Orthorhombic Sr2CuGe from first principles

Sr2CuGe was derived from Sr2IrGe (Amm2) by replacing Ir by Cu.

How was it computed?
The geometry is from r2SCAN (our DFT code, 500 eV cutoff) under symmetry constraints. Values from PBEsol (our DFT code) follow a separate relaxation.

Computing times, on virtual CPUs of a shared AMD EPYC server
Method | k-points | One run
r2SCAN (our DFT code) | 9×9×9 | 76 s on 1 CPU
PBEsol (our DFT code) | 9×9×9 | 50 s on 1 CPU
rSCAN (VASP) | 9×9×9 | not given
OFR2 (VASP) | 9×9×9 | not given
HSE06 (our DFT code) | 7×7×7 | 68 s on 4 CPUs
One run is the wall time to compute the 4-atom cell from scratch, at fixed geometry with those k-points, plus any analysis of its bands, orbitals and charges, which differs between methods.

The plasma energy is the unscreened one, from the bands' slopes on the Fermi surface, which was sampled on a fine grid of its own, and not on the k-mesh. It is not the plasmon's energy, which is shifted by transitions between bands. Among metals that have been measured, Drude fits to optical data mostly come within 10% of such values for simple and noble metals. They are up to about 40% lower for transition metals and their compounds, and lower still for strongly correlated ones. The mean over directions is a root mean square. The resistivity is only the part that phonons cause in a perfect, ordered crystal, by the Boltzmann equation with harmonic phonons and no thermal expansion. In tests, half of 74 compounds measured 1.1 to 2 times r2SCAN's value, or 1.2 to 2.1 times PBEsol's, in part from their defects. A quarter measured more, carbides often several times as much, and a few about a third less than was computed. The mean over directions is the inverse of the mean conductivity, and is near a polycrystal's value.

What does the calculation predict?
Method | Formation energy (eV/atom) | Volume per atom (Å³) | Resistivity from phonons at 300 K (mean over directions), in μΩ cm | Drude plasma energy (mean over directions), in eV
r2SCAN | −0.384 | 28.66 | 55.6 | 2.90
PBEsol | −0.341 | 27.70 | 46.1 | 2.97

It has no band gap in r2SCAN. It has none in HSE06 either.

What is known of its stability?
At 0 K, r2SCAN finds no imaginary vibration in a supercell of 108 atoms.

Where are the atoms?
The crystal is orthorhombic (Amm2). Its primitive cell in JSON:
{"lattice_angstrom": [[4.4579, 0.0, 0.0], [0.0, 2.4066, 5.3436], [0.0, -2.4066, 5.3436]], "species": ["Ge", "Sr", "Sr", "Cu"], "fractional": [[0.5, 0.4022, 0.4022], [0.0, 0.997, 0.997], [0.5, 0.7089, 0.7089], [0.0, 0.3104, 0.3104]]}